Relaxed structures: BaSrAg2P2

Biaxial strain was applied to BaSrAg2P2 in the (0001) plane. Positive strain is tensile. The atoms and the rest of the lattice relaxed, so that the only stress is the imposed one.

BaSrAg2P2 (P-3m1), relaxed in PBEsol (GPAW):
{"group": "P-3m1", "cell": {"a": 4.399, "c": 8.548}, "sites": [["Ag", "2d", "1/3", "2/3", 0.265], ["Ba", "1a", 0, 0, 0], ["P", "2d", "1/3", "2/3", 0.7395], ["Sr", "1b", 0, 0, 0.5]]}

BaSrAg2P2 (P-3m1), relaxed in N12 (VASP):
{"group": "P-3m1", "cell": {"a": 4.4, "c": 8.424}, "sites": [["Ag", "2d", "1/3", "2/3", 0.2662], ["Ba", "1a", 0, 0, 0], ["P", "2d", "1/3", "2/3", 0.7391], ["Sr", "1b", 0, 0, 0.5]]}

BaSrAg2P2 (P-3m1), relaxed in PBEsol+SOC (our DFT code):
{"group": "P-3m1", "cell": {"a": 4.391, "c": 8.521}, "sites": [["Ag", "2d", "1/3", "2/3", 0.2645], ["Ba", "1a", 0, 0, 0], ["P", "2d", "1/3", "2/3", 0.74], ["Sr", "1b", 0, 0, 0.5]]}

BaSrAg2P2 (P-3m1), relaxed in HSE06 (our DFT code):
{"group": "P-3m1", "cell": {"a": 4.462, "c": 8.615}, "sites": [["Ag", "2d", "1/3", "2/3", 0.265], ["Ba", "1a", 0, 0, 0], ["P", "2d", "1/3", "2/3", 0.7401], ["Sr", "1b", 0, 0, 0.5]]}

BaSrAg2P2 (P-3m1), -1.2% biaxial strain in the (0001) plane, relaxed in r2SCAN (our DFT code):
{"group": "P-3m1", "cell": {"a": 4.401, "c": 8.697}, "sites": [["Ag", "2d", "1/3", "2/3", 0.2645], ["Ba", "1a", 0, 0, 0], ["P", "2d", "1/3", "2/3", 0.7393], ["Sr", "1b", 0, 0, 0.5]]}

BaSrAg2P2 (P-3m1), -1.2% biaxial strain in the (0001) plane, relaxed in PBEsol (GPAW):
{"group": "P-3m1", "cell": {"a": 4.346, "c": 8.642}, "sites": [["Ag", "2d", "1/3", "2/3", 0.264], ["Ba", "1a", 0, 0, 0], ["P", "2d", "1/3", "2/3", 0.7392], ["Sr", "1b", 0, 0, 0.5]]}

BaSrAg2P2 (P-3m1), -1.2% biaxial strain in the (0001) plane, relaxed in N12 (VASP):
{"group": "P-3m1", "cell": {"a": 4.348, "c": 8.503}, "sites": [["Ag", "2d", "1/3", "2/3", 0.2654], ["Ba", "1a", 0, 0, 0], ["P", "2d", "1/3", "2/3", 0.7395], ["Sr", "1b", 0, 0, 0.5]]}

BaSrAg2P2 (P-3m1), -1.2% biaxial strain in the (0001) plane, relaxed in PBEsol+SOC (our DFT code):
{"group": "P-3m1", "cell": {"a": 4.338, "c": 8.616}, "sites": [["Ag", "2d", "1/3", "2/3", 0.2636], ["Ba", "1a", 0, 0, 0], ["P", "2d", "1/3", "2/3", 0.7396], ["Sr", "1b", 0, 0, 0.5]]}

BaSrAg2P2 (P-3m1), -1.2% biaxial strain in the (0001) plane, relaxed in HSE06 (our DFT code):
{"group": "P-3m1", "cell": {"a": 4.409, "c": 8.687}, "sites": [["Ag", "2d", "1/3", "2/3", 0.2644], ["Ba", "1a", 0, 0, 0], ["P", "2d", "1/3", "2/3", 0.7401], ["Sr", "1b", 0, 0, 0.5]]}

BaSrAg2P2 (P-3m1), -2.4% biaxial strain in the (0001) plane, relaxed in r2SCAN (our DFT code):
{"group": "P-3m1", "cell": {"a": 4.348, "c": 8.773}, "sites": [["Ag", "2d", "1/3", "2/3", 0.264], ["Ba", "1a", 0, 0, 0], ["P", "2d", "1/3", "2/3", 0.7393], ["Sr", "1b", 0, 0, 0.5]]}

BaSrAg2P2 (P-3m1), -2.4% biaxial strain in the (0001) plane, relaxed in PBEsol (GPAW):
{"group": "P-3m1", "cell": {"a": 4.293, "c": 8.756}, "sites": [["Ag", "2d", "1/3", "2/3", 0.2627], ["Ba", "1a", 0, 0, 0], ["P", "2d", "1/3", "2/3", 0.7384], ["Sr", "1b", 0, 0, 0.5]]}

BaSrAg2P2 (P-3m1), -2.4% biaxial strain in the (0001) plane, relaxed in N12 (VASP):
{"group": "P-3m1", "cell": {"a": 4.295, "c": 8.598}, "sites": [["Ag", "2d", "1/3", "2/3", 0.2645], ["Ba", "1a", 0, 0, 0], ["P", "2d", "1/3", "2/3", 0.7391], ["Sr", "1b", 0, 0, 0.5]]}

BaSrAg2P2 (P-3m1), -2.4% biaxial strain in the (0001) plane, relaxed in PBEsol+SOC (our DFT code):
{"group": "P-3m1", "cell": {"a": 4.286, "c": 8.716}, "sites": [["Ag", "2d", "1/3", "2/3", 0.2626], ["Ba", "1a", 0, 0, 0], ["P", "2d", "1/3", "2/3", 0.7391], ["Sr", "1b", 0, 0, 0.5]]}

BaSrAg2P2 (P-3m1), -2.4% biaxial strain in the (0001) plane, relaxed in HSE06 (our DFT code):
{"group": "P-3m1", "cell": {"a": 4.355, "c": 8.754}, "sites": [["Ag", "2d", "1/3", "2/3", 0.2641], ["Ba", "1a", 0, 0, 0], ["P", "2d", "1/3", "2/3", 0.7403], ["Sr", "1b", 0, 0, 0.5]]}

BaSrAg2P2 (P-3m1), -3.6% biaxial strain in the (0001) plane, relaxed in r2SCAN (our DFT code):
{"group": "P-3m1", "cell": {"a": 4.295, "c": 8.862}, "sites": [["Ag", "2d", "1/3", "2/3", 0.2631], ["Ba", "1a", 0, 0, 0], ["P", "2d", "1/3", "2/3", 0.7389], ["Sr", "1b", 0, 0, 0.5]]}

BaSrAg2P2 (P-3m1), -3.6% biaxial strain in the (0001) plane, relaxed in PBEsol (GPAW):
{"group": "P-3m1", "cell": {"a": 4.24, "c": 8.84}, "sites": [["Ag", "2d", "1/3", "2/3", 0.2623], ["Ba", "1a", 0, 0, 0], ["P", "2d", "1/3", "2/3", 0.7385], ["Sr", "1b", 0, 0, 0.5]]}

BaSrAg2P2 (P-3m1), -3.6% biaxial strain in the (0001) plane, relaxed in N12 (VASP):
{"group": "P-3m1", "cell": {"a": 4.242, "c": 8.683}, "sites": [["Ag", "2d", "1/3", "2/3", 0.2638], ["Ba", "1a", 0, 0, 0], ["P", "2d", "1/3", "2/3", 0.739], ["Sr", "1b", 0, 0, 0.5]]}

BaSrAg2P2 (P-3m1), -3.6% biaxial strain in the (0001) plane, relaxed in PBEsol+SOC (our DFT code):
{"group": "P-3m1", "cell": {"a": 4.233, "c": 8.815}, "sites": [["Ag", "2d", "1/3", "2/3", 0.2618], ["Ba", "1a", 0, 0, 0], ["P", "2d", "1/3", "2/3", 0.7387], ["Sr", "1b", 0, 0, 0.5]]}

BaSrAg2P2 (P-3m1), -3.6% biaxial strain in the (0001) plane, relaxed in HSE06 (our DFT code):
{"group": "P-3m1", "cell": {"a": 4.302, "c": 8.758}, "sites": [["Ag", "2d", "1/3", "2/3", 0.2651], ["Ba", "1a", 0, 0, 0], ["P", "2d", "1/3", "2/3", 0.7415], ["Sr", "1b", 0, 0, 0.5]]}

BaSrAg2P2 (P-3m1), -3.6% biaxial strain in the (0001) plane, other dimensions held, relaxed in r2SCAN (our DFT code):
{"group": "P-3m1", "cell": {"a": 4.295, "c": 8.623}, "sites": [["Ag", "2d", "1/3", "2/3", 0.2642], ["Ba", "1a", 0, 0, 0], ["P", "2d", "1/3", "2/3", 0.7388], ["Sr", "1b", 0, 0, 0.5]]}

BaSrAg2P2 (P-3m1), -3.6% biaxial strain in the (0001) plane, other dimensions held, relaxed in PBEsol (GPAW):
{"group": "P-3m1", "cell": {"a": 4.24, "c": 8.548}, "sites": [["Ag", "2d", "1/3", "2/3", 0.2632], ["Ba", "1a", 0, 0, 0], ["P", "2d", "1/3", "2/3", 0.7378], ["Sr", "1b", 0, 0, 0.5]]}

BaSrAg2P2 (P-3m1), -3.6% biaxial strain in the (0001) plane, other dimensions held, relaxed in N12 (VASP):
{"group": "P-3m1", "cell": {"a": 4.242, "c": 8.425}, "sites": [["Ag", "2d", "1/3", "2/3", 0.2649], ["Ba", "1a", 0, 0, 0], ["P", "2d", "1/3", "2/3", 0.7386], ["Sr", "1b", 0, 0, 0.5]]}

BaSrAg2P2 (P-3m1), -3.6% biaxial strain in the (0001) plane, other dimensions held, relaxed in PBEsol+SOC (our DFT code):
{"group": "P-3m1", "cell": {"a": 4.233, "c": 8.521}, "sites": [["Ag", "2d", "1/3", "2/3", 0.2628], ["Ba", "1a", 0, 0, 0], ["P", "2d", "1/3", "2/3", 0.7382], ["Sr", "1b", 0, 0, 0.5]]}

BaSrAg2P2 (P-3m1), -3.6% biaxial strain in the (0001) plane, other dimensions held, relaxed in HSE06 (our DFT code):
{"group": "P-3m1", "cell": {"a": 4.302, "c": 8.615}, "sites": [["Ag", "2d", "1/3", "2/3", 0.265], ["Ba", "1a", 0, 0, 0], ["P", "2d", "1/3", "2/3", 0.7405], ["Sr", "1b", 0, 0, 0.5]]}
